Relaxed structures: MnGa2S4

In MnGa2S4, every Mn atom was replaced by Zn or Hg. Each began in the structure of MnGa2S4, and the atoms and the lattice relaxed within its symmetry.

ZnGa2S4 (I-4), relaxed in PBEsol (GPAW):
{"group": "I-4", "cell": {"a": 5.27, "c": 10.39}, "sites": [["Ga", "2b", 0, 0, 0.5], ["Ga", "2d", 0, 0.5, 0.75], ["S", "8g", 0.2363, 0.2399, 0.8821], ["Zn", "2c", 0, 0.5, 0.25]]}

HgGa2S4 (I-4), relaxed in PBEsol (GPAW):
{"group": "I-4", "cell": {"a": 5.53, "c": 10.297}, "sites": [["Ga", "2b", 0, 0, 0.5], ["Ga", "2d", 0, 0.5, 0.75], ["Hg", "2c", 0, 0.5, 0.25], ["S", "8g", 0.2256, 0.2632, 0.8889]]}

HgGa2S4 (I-4), held on the lattice of MnGa2S4, relaxed in PBEsol (GPAW):
{"group": "I-4", "cell": {"a": 5.366, "c": 10.321}, "sites": [["Ga", "2b", 0, 0, 0.5], ["Ga", "2d", 0, 0.5, 0.75], ["Hg", "2c", 0, 0.5, 0.25], ["S", "8g", 0.2174, 0.2543, 0.8917]]}
